Relaxed structures: TiSnS4

Sheets with different numbers of (100) layers were taken from layered TiSnS4, stacked as in the bulk. Indices refer to the conventional cell of the ordered crystal (C2/m). On the hexagonal axes of the simpler crystal in which Ti and Sn aren't told apart, (100) is of the type {0001}. Each sheet stands free in vacuum, and its atoms and in-plane lattice relaxed.

A sheet of TiSnS4 (C2/m), 1 layer, relaxed in PBE+D3(BJ) (VASP):
6
Lattice="6.2202 0 0 0 3.516 0 0 0 15.8917" pbc="T T F"
S 2.01 0 6.484
S 5.296 1.758 6.524
Ti 0 0 7.946
Sn 3.11 1.758 7.946
S 4.21 0 9.407
S 0.924 1.758 9.367

A sheet of TiSnS4 (C2/m), 2 layers, relaxed in PBE+D3(BJ) (VASP):
12
Lattice="6.2209 0 0 0 3.5142 0 0 0 21.4682" pbc="T T F"
S 1.966 0 6.422
S 5.318 1.757 6.479
Sn 3.129 1.757 7.806
Ti 6.196 0 7.979
S 4.172 0 9.338
S 0.946 1.757 9.319
S 2.057 0 12.149
S 5.052 1.757 12.131
Ti 3.028 1.757 13.49
Sn 6.095 0 13.662
S 3.906 0 14.989
S 1.036 1.757 15.046

A sheet of TiSnS4 (C2/m), 3 layers, relaxed in PBE+D3(BJ) (VASP):
18
Lattice="6.224 0 0 0 3.5156 0 0 0 27.0448" pbc="T T F"
S 1.953 0 6.393
S 5.309 1.758 6.453
Sn 3.118 1.758 7.774
Ti 6.187 0 7.953
S 4.16 0 9.305
S 0.934 1.758 9.292
S 2.075 0 12.107
S 5.008 1.758 12.068
Sn 6.116 0 13.522
Ti 3.004 1.758 13.522
S 3.933 0 14.937
S 1 1.758 14.977
S 1.848 0 17.74
S 5.074 1.758 17.753
Ti 6.045 0 19.092
Sn 2.89 1.758 19.271
S 0.699 1.758 20.592
S 4.055 0 20.652
